Monoclinic Ac2NTeI from first principles

Ac2NTeI was modelled from Ac2NSeI (C2/m) by replacing Se by Te.

The geometry is from r2SCAN (our DFT code, 590 eV cutoff) under symmetry constraints. Single-point runs followed with the hybrid HSE06 (our DFT code). Values from PBEsol (our DFT code) and the machine-learned potential PET-MAD-S 1.6 follow a separate relaxation.

Computing times, on virtual CPUs of a shared Intel Xeon server
Method | k-points | One run
r2SCAN (our DFT code) | 6×6×3 | 2.5 min on 4 CPUs
PBEsol (our DFT code) | 6×6×3 | 4.3 min on 2 CPUs
mBEEF (VASP) | 6×6×3 | not given
r2SCAN+D3(BJ) (our DFT code) | 6×6×3 | 92 s on 4 CPUs
M08-SO (VASP) | 4×4×2 | not given
HSE06 (our DFT code) | 4×4×2 | 5.8 min on 4 CPUs
PET-MAD-S 1.6 | n/a | under 1 s on 1 CPU
One run is the wall time to compute the 10-atom cell from scratch, at fixed geometry with those k-points, plus any analysis of its bands, orbitals and charges, which differs between methods.

Spin-orbit coupling is left out of the properties listed below, though the crystal holds Ac, I and Te. The formation energy's elemental references include the I2 molecule.

Monoclinic, C2/m (No. 12), with a = 17.538 Å, b = 4.369 Å, c = 10.088 Å, β = 114.9°
N 4i (0.0560, 0, 0.9065)
Te 4i (0.7442, 0, 0.1873)
I 4i (0.4057, 0, 0.5641)
Ac 4i (0.0992, 0, 0.1742), 4i (0.3908, 0, 0.1671)

Band gap (eV): r2SCAN gives 1.14, HSE06 gives 1.49, PBEsol gives 0.73
Formation energy (eV/atom): r2SCAN gives −1.803, PBEsol gives −1.567, PET-MAD-S 1.6 gives −1.704
Volume per atom (Å³): r2SCAN gives 35.04, PBEsol gives 33.16, PET-MAD-S 1.6 gives 34.36
Mean static permittivity: r2SCAN gives 14.2
Bulk modulus (GPa): PET-MAD-S 1.6 gives 29
Harmonic-mean electron mass (m_e): r2SCAN gives 0.384, PBEsol gives 0.313
Harmonic-mean hole mass (m_e): r2SCAN gives 0.91, PBEsol gives 0.81
Mean electronic permittivity: r2SCAN gives 5.77

In r2SCAN the gap is indirect; the valence edge is mainly Te p. M08-SO typically makes a semiconductor's gap 1.7 eV too wide. The hybrid M08-SO in the program VASP disagrees on the band gap, giving 2.90 eV.

At 0 K, r2SCAN finds no imaginary vibration at the zone centre.